Tetragonal RbPbBr2I from first principles

This crystal was derived from CsPbBr2I (P4/mmm; itself made from CsPbBr3 by substitution) by replacing Cs by Rb.

PBEsol: plane-wave DFT (GPAW), gave the structure
PBEsol+SOC: plane-wave DFT (our DFT code), relaxed for itself
PET-OMAD-S+D3(BJ): machine-learned potential, relaxed for itself
r2SCAN: meta-GGA DFT (our DFT code), relaxed for itself

Computing times, on virtual CPUs of a shared Intel Xeon (Granite Rapids) server
Method | k-points | One run
PBEsol (GPAW) | 4×4×4 | not given
PBEsol+SOC (our DFT code) | 4×4×4 | 48 s on 1 CPU
r2SCAN (our DFT code) | 4×4×4 | 21 s on 1 CPU
PET-OMAD-S+D3(BJ) | n/a | under 1 s on 1 CPU
One run is the wall time to compute the 5-atom cell from scratch, at fixed geometry with those k-points, plus any analysis of its bands, orbitals and charges, which differs between methods.

A machine-learned potential finds that this structure, once disturbed, distorts and gains at least 49 meV per atom. The formation energy's elemental references include the Br2 molecule and the I2 molecule.

The crystal is tetragonal (P4/mmm). Its primitive cell in POSCAR format:
RbPbBr2I
1.0
5.8577 0 0
0 5.8577 0
0 0 6.284
Br I Rb Pb
2 1 1 1
Direct
0 0.5 0.5
0.5 0 0.5
0.5 0.5 0
0 0 0
0.5 0.5 0.5

Pb has 4 Br at 2.93 and 2 I at 3.14 Å.

At 0 K, PBEsol finds it unstable, with imaginary vibration at the zone centre (down to 41i cm⁻¹).

Band gap (eV): PBEsol gives 1.14, PBEsol+SOC gives 0.11, r2SCAN gives 1.73
Formation energy (eV/atom): PBEsol gives −1.258, PBEsol+SOC gives −1.200, PET-OMAD-S+D3(BJ) gives −1.330, r2SCAN gives −1.422
Volume per atom (Å³): PBEsol gives 43.12, PBEsol+SOC gives 43.04, PET-OMAD-S+D3(BJ) gives 41.16, r2SCAN gives 44.62
Bulk modulus (GPa): PET-OMAD-S+D3(BJ) gives 21
Harmonic-mean electron mass (m_e): PBEsol gives 0.152, r2SCAN gives 0.188
Harmonic-mean hole mass (m_e): PBEsol gives 0.12, r2SCAN gives 0.17

In PBEsol the gap is direct; the valence edge is mainly Br p and Pb s; the conduction edge is mainly Pb p.